Relaxed structures: InAlN2

Films of InAlN2 with (11-20) faces were cut to different thicknesses. Each has the bulk's composition, and bare surfaces. Indices refer to the conventional cell of the ordered crystal (R3m). The in-plane lattice was held at the bulk's, and all atoms relaxed.

The (11-20) surface of InAlN2 (R3m), 5.0 Å film, relaxed in PBEsol (Quantum ESPRESSO):
12
Lattice="5.7805 -0.0005 0 -1.8811 5.3936 0 0 0 16.3008" pbc="T T F"
N -0.748 4.769 6.341
In 4.745 2.759 6.529
N 2.887 1.897 6.624
Al 2.736 0.097 6.77
N 0.217 2.052 8.15
Al 1.998 2.65 8.15
N 1.886 4.604 8.15
In -1.859 5.358 8.15
Al 2.736 0.097 9.531
N 2.887 1.897 9.677
In 4.745 2.759 9.772
N -0.748 4.769 9.96

The (11-20) surface of InAlN2 (R3m), 6.6 Å film, relaxed in PBEsol (Quantum ESPRESSO):
16
Lattice="5.7805 -0.0005 0 -1.8811 5.3936 0 0 0 17.9513" pbc="T T F"
N -0.746 4.792 6.303
In 4.741 2.789 6.556
N 2.911 1.887 6.721
Al 2.718 0.093 6.849
In 3.891 5.368 8.042
N 0.191 2.066 8.139
Al 1.968 2.666 8.132
N 1.873 4.607 8.15
N 2.813 1.91 9.801
N -0.75 4.763 9.812
Al 1.028 5.363 9.819
In 4.832 2.671 9.909
Al 1.778 2.79 11.102
N 1.971 4.584 11.23
In 5.682 0.093 11.395
N 0.195 2.095 11.648

The (11-20) surface of InAlN2 (R3m), 8.3 Å film, relaxed in PBEsol (Quantum ESPRESSO):
20
Lattice="5.7805 -0.0005 0 -1.8811 5.3936 0 0 0 19.6017" pbc="T T F"
N -0.738 4.802 6.294
In 4.734 2.8 6.513
N 2.913 1.897 6.736
Al 2.715 0.104 6.869
In 3.89 5.37 8.041
N 0.196 2.066 8.08
Al 1.971 2.663 8.174
N 1.863 4.617 8.201
N 2.783 1.941 9.801
In 4.842 2.649 9.801
N -0.787 4.768 9.801
Al 0.998 5.372 9.801
Al 1.971 2.663 11.428
N 1.863 4.617 11.401
N 0.196 2.066 11.521
In 3.89 5.37 11.561
Al 2.715 0.104 12.733
N 2.913 1.897 12.866
In 4.734 2.8 13.088
N -0.738 4.802 13.308

The (11-20) surface of InAlN2 (R3m), 9.9 Å film, relaxed in PBEsol (Quantum ESPRESSO):
24
Lattice="5.7805 -0.0005 0 -1.8811 5.3936 0 0 0 21.2521" pbc="T T F"
N -0.73 4.811 6.273
In 4.741 2.811 6.513
N 2.928 1.899 6.779
Al 2.713 0.106 6.889
In 3.874 5.38 8.003
N 0.2 2.07 8.078
Al 1.971 2.67 8.2
N 1.861 4.619 8.215
N -0.786 4.768 9.743
In 4.837 2.655 9.795
Al 0.993 5.37 9.838
N 2.78 1.942 9.85
Al 1.933 2.673 11.414
N 1.839 4.638 11.402
N 0.154 2.071 11.509
In 3.896 5.352 11.457
N 2.802 1.922 13.037
Al 1.03 5.366 13.052
In 4.815 2.683 13.249
N -0.741 4.767 13.174
Al 1.773 2.803 14.364
N 1.987 4.596 14.473
In 5.681 0.114 14.739
N 0.21 2.114 14.979
